Relaxed structures: AlN

Films of AlN with (110) faces were cut to different thicknesses. Each has the bulk's composition, and bare surfaces. The in-plane lattice was held at the bulk's, and all atoms relaxed.

The (110) surface of AlN (F-43m), 4.6 Å film, relaxed in PBEsol (VASP):
6
Lattice="3.0953 0 0 0 4.3775 0 0 0 16.0954" pbc="T T F"
N 0 3.21 6.498
Al 1.548 2.324 6.665
N 1.548 1.025 8.048
Al 0 4.322 8.048
Al 1.548 2.324 9.431
N 0 3.21 9.598

The (110) surface of AlN (F-43m), 6.2 Å film, relaxed in PBEsol (VASP):
8
Lattice="3.0953 0 0 0 4.3775 0 0 0 17.6431" pbc="T T F"
N 0 3.211 6.509
Al 1.548 2.339 6.71
N 1.548 1.046 8.046
Al 0 4.348 7.984
N 0 3.234 9.597
Al 1.548 2.159 9.659
Al 0 0.15 10.933
N 1.548 1.022 11.134

The (110) surface of AlN (F-43m), 7.7 Å film, relaxed in PBEsol (VASP):
10
Lattice="3.0953 0 0 0 4.3775 0 0 0 19.1909" pbc="T T F"
N 0 3.221 6.508
Al 1.548 2.347 6.696
N 1.548 1.05 8.038
Al 0 4.347 8.004
Al 1.548 2.163 9.595
N 0 3.265 9.595
N 1.548 1.05 11.153
Al 0 4.347 11.187
Al 1.548 2.347 12.494
N 0 3.221 12.683

The (110) surface of AlN (F-43m), 9.3 Å film, relaxed in PBEsol (VASP):
12
Lattice="3.0953 0 0 0 4.3775 0 0 0 20.7386" pbc="T T F"
N 0 3.225 6.509
Al 1.548 2.352 6.7
N 1.548 1.056 8.04
Al 0 4.355 7.998
Al 1.548 2.165 9.611
N 0 3.263 9.589
N 1.548 1.074 11.149
Al 0 4.354 11.127
Al 1.548 2.166 12.74
N 0 3.244 12.698
Al 0 0.163 14.039
N 1.548 1.037 14.23
